Crystal record: Pb4As2O (I4/mmm)

This crystal was modelled from Ba4Sb2O (I4/mmm) by replacing Sb by As, then replacing Ba by Pb.

Method
Structure relaxed by PBEsol in the program VASP. Relaxed separately: the machine-learned potential MACE-MPA-0.

Computing times, on virtual CPUs of a shared server
Method | k-points | One run
PBEsol (VASP) | 5×5×5 | not given
TASK (GPAW) | 5×5×5 | 6.9 min on 4 CPUs
HSE06 (VASP) | 3×3×3 | not given
MACE-MPA-0 | n/a | under 1 s on 1 CPU
One run is the wall time to compute the 7-atom cell from scratch, at fixed geometry with those k-points, plus any analysis of its bands, orbitals and charges, which differs between methods.

A machine-learned potential finds that this structure, once disturbed, distorts and gains at least 43 meV per atom.

Structure
The crystal is tetragonal (I4/mmm). Its primitive cell in POSCAR format:
Pb4As2O
1.0
0 -4.7816 0
0 0 -4.7816
7.7512 -2.3908 2.3908
O As Pb
1 2 4
Direct
0.5 0.5 0
0.8641 0.1359 0.2717
0.1359 0.8641 0.7283
0.6755 0.3245 0.649
0.3245 0.6755 0.351
0.5 0 0
0 0.5 0

Properties
Property | PBEsol | MACE-MPA-0
Formation energy (eV/atom) | −0.182 | −0.211
Volume per atom (Å³) | 25.32 | 26.46
Highest TO phonon at Γ (cm⁻¹) | 190 | 143

It has no band gap in PBEsol.

Stability
At 0 K, PBEsol finds it unstable, with imaginary vibration at the zone centre (down to 114i cm⁻¹).